Relaxed structures: Zr2SbP

Films of Zr2SbP with (11-20) faces were cut to different thicknesses. Each has the bulk's composition, and bare surfaces. The in-plane lattice was held at the bulk's, and all atoms relaxed.

The (11-20) surface of Zr2SbP (P63/mmc), 3.8 Å film, relaxed in r2SCAN:
16
Lattice="13.3182 0 0 0 6.6579 0 0 0 14.8948" pbc="T T F"
Sb 9.989 0.094 5.825
Sb 3.33 6.564 5.825
P 0 3.329 6.465
P 6.659 3.329 6.465
Zr 1.634 1.628 7.391
Zr 5.026 1.628 7.391
Zr 8.293 5.03 7.391
Zr 11.685 5.03 7.391
Zr 8.293 1.701 7.504
Zr 11.685 1.701 7.504
Zr 1.634 4.957 7.504
Zr 5.026 4.957 7.504
P 0 0 8.43
P 6.659 0 8.43
Sb 3.33 3.235 9.07
Sb 9.989 3.423 9.07

The (11-20) surface of Zr2SbP (P63/mmc), 3.8 Å film, relaxed in PBEsol:
16
Lattice="13.2538 0 0 0 6.5638 0 0 0 14.8948" pbc="T T F"
Sb 9.94 0.296 5.841
Sb 3.313 6.267 5.841
P 0 3.282 6.475
P 6.627 3.282 6.475
Zr 1.627 1.527 7.274
Zr 5 1.527 7.274
Zr 8.254 5.037 7.274
Zr 11.626 5.037 7.274
Zr 8.254 1.755 7.621
Zr 11.626 1.755 7.621
Zr 1.627 4.809 7.621
Zr 5 4.809 7.621
P 0 0 8.42
P 6.627 0 8.42
Sb 3.313 2.986 9.054
Sb 9.94 3.578 9.054

The (11-20) surface of Zr2SbP (P63/mmc), 5.7 Å film, relaxed in r2SCAN:
24
Lattice="13.3182 0 0 0 6.6579 0 0 0 16.7896" pbc="T T F"
Sb 9.989 0.865 6.171
Sb 3.33 5.793 6.171
P 0 3.329 6.46
P 6.659 3.329 6.46
Zr 1.356 1.19 6.709
Zr 5.303 1.19 6.709
Zr 8.015 5.468 6.709
Zr 11.962 5.468 6.709
P 0 0 8.395
P 6.659 0 8.395
Zr 8.128 2.059 8.395
Zr 11.849 2.059 8.395
Sb 3.33 2.336 8.395
Sb 9.989 4.322 8.395
Zr 1.469 4.598 8.395
Zr 5.19 4.598 8.395
Zr 1.356 1.19 10.081
Zr 5.303 1.19 10.081
Zr 8.015 5.468 10.081
Zr 11.962 5.468 10.081
P 0 3.329 10.33
P 6.659 3.329 10.33
Sb 9.989 0.865 10.619
Sb 3.33 5.793 10.619

The (11-20) surface of Zr2SbP (P63/mmc), 5.7 Å film, relaxed in PBEsol:
24
Lattice="13.2538 0 0 0 6.5638 0 0 0 16.7896" pbc="T T F"
Sb 9.94 0.889 6.256
Sb 3.313 5.675 6.256
P 0 3.282 6.455
P 6.627 3.282 6.455
Zr 1.343 1.159 6.708
Zr 5.284 1.159 6.708
Zr 7.969 5.404 6.708
Zr 11.911 5.404 6.708
P 0 0 8.395
P 6.627 0 8.395
Zr 8.075 2.066 8.395
Zr 11.806 2.066 8.395
Sb 3.313 2.26 8.395
Sb 9.94 4.304 8.395
Zr 1.448 4.497 8.395
Zr 5.179 4.497 8.395
Zr 1.343 1.159 10.082
Zr 5.284 1.159 10.082
Zr 7.969 5.404 10.082
Zr 11.911 5.404 10.082
P 0 3.282 10.335
P 6.627 3.282 10.335
Sb 9.94 0.889 10.533
Sb 3.313 5.675 10.533

The (11-20) surface of Zr2SbP (P63/mmc), 7.6 Å film, relaxed in r2SCAN:
32
Lattice="13.3182 0 0 0 6.6579 0 0 0 18.6844" pbc="T T F"
Sb 9.989 0.858 6.23
Sb 3.33 5.8 6.23
P 0 3.329 6.371
P 6.659 3.329 6.371
Zr 1.347 1.173 6.756
Zr 5.312 1.173 6.756
Zr 8.006 5.485 6.756
Zr 11.971 5.485 6.756
Zr 8.066 2.164 8.309
Zr 11.911 2.164 8.309
Zr 1.407 4.494 8.309
Zr 5.252 4.494 8.309
Sb 3.33 2.279 8.423
Sb 9.989 4.379 8.423
P 0 0 8.513
P 6.659 0 8.513
P 0 3.329 10.171
P 6.659 3.329 10.171
Sb 9.989 1.05 10.261
Sb 3.33 5.608 10.261
Zr 1.407 1.165 10.375
Zr 5.252 1.165 10.375
Zr 8.066 5.493 10.375
Zr 11.911 5.493 10.375
Zr 8.006 2.156 11.929
Zr 11.971 2.156 11.929
Zr 1.347 4.502 11.929
Zr 5.312 4.502 11.929
P 0 0 12.313
P 6.659 0 12.313
Sb 3.33 2.471 12.454
Sb 9.989 4.187 12.454

The (11-20) surface of Zr2SbP (P63/mmc), 7.6 Å film, relaxed in PBEsol:
32
Lattice="13.2538 0 0 0 6.5638 0 0 0 18.6844" pbc="T T F"
Sb 9.94 0.869 6.33
Sb 3.313 5.695 6.33
P 0 3.282 6.376
P 6.627 3.282 6.376
Zr 1.338 1.155 6.78
Zr 5.289 1.155 6.78
Zr 7.965 5.409 6.78
Zr 11.916 5.409 6.78
Zr 8.018 2.143 8.314
Zr 11.862 2.143 8.314
Zr 1.392 4.42 8.314
Zr 5.235 4.42 8.314
Sb 3.313 2.236 8.45
Sb 9.94 4.328 8.45
P 0 0 8.523
P 6.627 0 8.523
Sb 9.94 1.046 10.235
P 0 3.282 10.161
P 6.627 3.282 10.161
Sb 3.313 5.518 10.235
Zr 1.392 1.138 10.37
Zr 5.235 1.138 10.37
Zr 8.018 5.425 10.37
Zr 11.862 5.425 10.37
Zr 7.965 2.127 11.905
Zr 11.916 2.127 11.905
Zr 1.338 4.436 11.905
Zr 5.289 4.436 11.905
P 0 0 12.309
P 6.627 0 12.309
Sb 3.313 2.413 12.355
Sb 9.94 4.15 12.355

The (11-20) surface of Zr2SbP (P63/mmc), 9.5 Å film, relaxed in r2SCAN:
40
Lattice="13.3182 0 0 0 6.6579 0 0 0 20.5792" pbc="T T F"
Sb 9.989 0.877 6.177
Sb 3.33 5.781 6.177
P 0 3.329 6.39
P 6.659 3.329 6.39
Zr 1.38 1.196 6.716
Zr 5.279 1.196 6.716
Zr 8.039 5.462 6.716
Zr 11.938 5.462 6.716
Zr 8.084 2.106 8.258
Zr 11.893 2.106 8.258
Zr 1.425 4.552 8.258
Zr 5.234 4.552 8.258
P 0 0 8.408
P 6.659 0 8.408
Sb 3.33 2.303 8.422
Sb 9.989 4.355 8.422
Zr 1.345 1.084 10.29
Zr 5.314 1.084 10.29
Sb 9.989 1.101 10.29
P 0 3.329 10.29
P 6.659 3.329 10.29
Sb 3.33 5.557 10.29
Zr 8.004 5.574 10.29
Zr 11.973 5.574 10.29
P 0 0 12.171
P 6.659 0 12.171
Sb 3.33 2.303 12.157
Sb 9.989 4.355 12.157
Zr 8.084 2.106 12.321
Zr 11.893 2.106 12.321
Zr 1.425 4.552 12.321
Zr 5.234 4.552 12.321
Zr 1.38 1.196 13.863
Zr 5.279 1.196 13.863
Zr 8.039 5.462 13.863
Zr 11.938 5.462 13.863
P 0 3.329 14.19
P 6.659 3.329 14.19
Sb 9.989 0.877 14.403
Sb 3.33 5.781 14.403

The (11-20) surface of Zr2SbP (P63/mmc), 9.5 Å film, relaxed in PBEsol:
40
Lattice="13.2538 0 0 0 6.5638 0 0 0 20.5792" pbc="T T F"
Sb 9.94 0.892 6.299
Sb 3.313 5.672 6.299
P 0 3.282 6.413
P 6.627 3.282 6.413
Zr 1.365 1.165 6.739
Zr 5.262 1.165 6.739
Zr 7.992 5.399 6.739
Zr 11.889 5.399 6.739
Zr 8.026 2.118 8.318
Zr 11.855 2.118 8.318
Zr 1.399 4.446 8.318
Zr 5.228 4.446 8.318
P 0 0 8.432
P 6.627 0 8.432
Sb 3.313 2.243 8.445
Sb 9.94 4.32 8.445
Zr 1.336 1.079 10.29
Zr 5.29 1.079 10.29
Sb 9.94 1.098 10.29
P 0 3.282 10.29
P 6.627 3.282 10.29
Sb 3.313 5.466 10.29
Zr 7.963 5.485 10.29
Zr 11.917 5.485 10.29
P 0 0 12.147
P 6.627 0 12.147
Sb 3.313 2.243 12.134
Sb 9.94 4.32 12.134
Zr 8.026 2.118 12.262
Zr 11.855 2.118 12.262
Zr 1.399 4.446 12.262
Zr 5.228 4.446 12.262
Zr 1.365 1.165 13.84
Zr 5.262 1.165 13.84
Zr 7.992 5.399 13.84
Zr 11.889 5.399 13.84
P 0 3.282 14.166
P 6.627 3.282 14.166
Sb 9.94 0.892 14.28
Sb 3.313 5.672 14.28
